Tetragonal V4NbMoIr6 from first principles

This crystal was built from V2MoIr3 (P4/mmm) by replacing 50% of the Mo by Nb in an ordered pattern.

The DFT code relaxed the cell in r2SCAN, with the DFT code's soft PAW datasets, plane waves to 500 eV, Gaussian smearing of 0.1 eV. A copy was also relaxed with the hybrid HSE06, PBEsol and the machine-learned potential PET-OMat-S.

Computing times, on virtual CPUs of a shared AMD EPYC server
Method | k-points | One run
r2SCAN | 9×9×9 | 2.3 min on 1 CPU
PBEsol | 9×9×9 | 83 s on 1 CPU
r2SCAN+SOC | 9×9×9 | 2.3 min on 4 CPUs
HSE06 | 9×9×9 | 79 s on 16 CPUs
PET-OMat-S | n/a | under 1 s on 1 CPU
One run is the wall time to compute the 12-atom cell from scratch, at fixed geometry with those k-points, plus any analysis of its bands, orbitals and charges, which differs between methods.

A machine-learned potential finds that this structure, once disturbed, distorts and gains at least 5 meV per atom. HSE06 tends to make a metal's bands too wide and its moments too large, so a GGA is often nearer to measurement. The density of states is a broadened average over interpolated bands, and can be 20% or more from the value at the Fermi level itself.

{"space_group": "I4/mmm (No. 139)", "abc_angstrom": [3.907, 3.907, 22.299], "angles": [90, 90, 90], "sites": [["V", "4e", 0, 0, 0.1683], ["V", "4e", 0, 0, 0.3307], ["Nb", "2a", 0, 0, 0], ["Mo", "2b", 0, 0, 0.5], ["Ir", "4d", 0, 0.5, 0.25], ["Ir", "8g", 0, 0.5, 0.09]]}

At 0 K, PBEsol finds no imaginary vibration at the zone centre, though PET-OMat-S finds it unstable, with imaginary vibration in a supercell of 48 atoms (down to 65i cm⁻¹).

Property | r2SCAN | HSE06 | PBEsol | PET-OMat-S
Formation energy (eV/atom) | −0.522 | −0.559 | −0.475 | −0.473
Volume per atom (Å³) | 14.18 | 13.97 | 13.97 | 14.46
Bulk modulus (GPa) | 298 | n/a | 304 | 259
Density of states within 0.4 eV of E_F (states/eV per atom) | 0.94 | 0.72 | 0.98 | n/a
Shear modulus (GPa) | 134 | n/a | 138 | 125
Debye temperature from elasticity (K) | 410 | n/a | 414 | 396

It has no band gap in r2SCAN, and the states at the Fermi level are mainly V d and Ir d. It has none in HSE06 either.